Relaxed structures: W3Mo2N5

Biaxial strain was applied to W3Mo2N5 in the (100) plane. Positive strain is tensile. Indices refer to the conventional cell of the ordered crystal (Amm2). On the hexagonal axes of the simpler crystal in which Mo and W aren't told apart, (100) is of the type {0001}. The atoms and the rest of the lattice relaxed, so that the only stress is the imposed one.

W3Mo2N5 (Amm2), -0.8% biaxial strain in the (100) plane, relaxed in PBEsol (Quantum ESPRESSO):
{"group": "Amm2", "cell": {"a": 2.871, "b": 2.82, "c": 24.458}, "sites": [["Mo", "2b", 0.5, 0, 0.5995], ["Mo", "2b", 0.5, 0, 0.7991], ["N", "2a", 0, 0, 0.0658], ["N", "2a", 0, 0, 0.2659], ["N", "2a", 0, 0, 0.467], ["N", "2a", 0, 0, 0.6675], ["N", "2a", 0, 0, 0.8673], ["W", "2b", 0.5, 0, 0.0005], ["W", "2b", 0.5, 0, 0.2006], ["W", "2b", 0.5, 0, 0.4002]]}

W3Mo2N5 (Amm2), +0.8% biaxial strain in the (100) plane, relaxed in PBEsol (Quantum ESPRESSO):
{"group": "Amm2", "cell": {"a": 2.841, "b": 2.865, "c": 24.853}, "sites": [["Mo", "2b", 0.5, 0, 0.2011], ["Mo", "2b", 0.5, 0, 0.4006], ["N", "2a", 0, 0, 0.1326], ["N", "2a", 0, 0, 0.3324], ["N", "2a", 0, 0, 0.5329], ["N", "2a", 0, 0, 0.7342], ["N", "2a", 0, 0, 0.9344], ["W", "2b", 0.5, 0, 0.5996], ["W", "2b", 0.5, 0, 0.7994], ["W", "2b", 0.5, 0, 0.9995]]}

W3Mo2N5 (Amm2), +1.6% biaxial strain in the (100) plane, relaxed in PBEsol (Quantum ESPRESSO):
{"group": "Amm2", "cell": {"a": 2.826, "b": 2.888, "c": 25.05}, "sites": [["Mo", "2b", 0.5, 0, 0.2012], ["Mo", "2b", 0.5, 0, 0.4006], ["N", "2a", 0, 0, 0.1325], ["N", "2a", 0, 0, 0.3323], ["N", "2a", 0, 0, 0.5329], ["N", "2a", 0, 0, 0.7343], ["N", "2a", 0, 0, 0.9345], ["W", "2b", 0.5, 0, 0.5995], ["W", "2b", 0.5, 0, 0.7993], ["W", "2b", 0.5, 0, 0.9996]]}

W3Mo2N5 (Amm2), +1.6% biaxial strain in the (100) plane, other dimensions held, relaxed in PBEsol (Quantum ESPRESSO):
{"group": "Amm2", "cell": {"a": 2.855, "b": 2.888, "c": 25.05}, "sites": [["Mo", "2b", 0.5, 0, 0.2012], ["Mo", "2b", 0.5, 0, 0.4007], ["N", "2a", 0, 0, 0.1324], ["N", "2a", 0, 0, 0.3323], ["N", "2a", 0, 0, 0.5329], ["N", "2a", 0, 0, 0.7343], ["N", "2a", 0, 0, 0.9346], ["W", "2b", 0.5, 0, 0.5995], ["W", "2b", 0.5, 0, 0.7993], ["W", "2b", 0.5, 0, 0.9995]]}
